Relaxed structures: Cu2GaAlO4

In Cu2GaAlO4, every Cu atom was replaced by Na, Ag or In. Each began in the structure of Cu2GaAlO4, and the atoms and the lattice relaxed within its symmetry.

Na2GaAlO4 (P-3m1), held on the lattice of Cu2GaAlO4, relaxed in PBEsol (VASP):
{"group": "P-3m1", "cell": {"a": 2.912, "c": 11.368}, "sites": [["Al", "1a", 0, 0, 0], ["Ga", "1b", 0, 0, 0.5], ["Na", "2d", "1/3", "2/3", 0.2468], ["O", "2d", "1/3", "2/3", 0.0779], ["O", "2d", "1/3", "2/3", 0.4152]]}
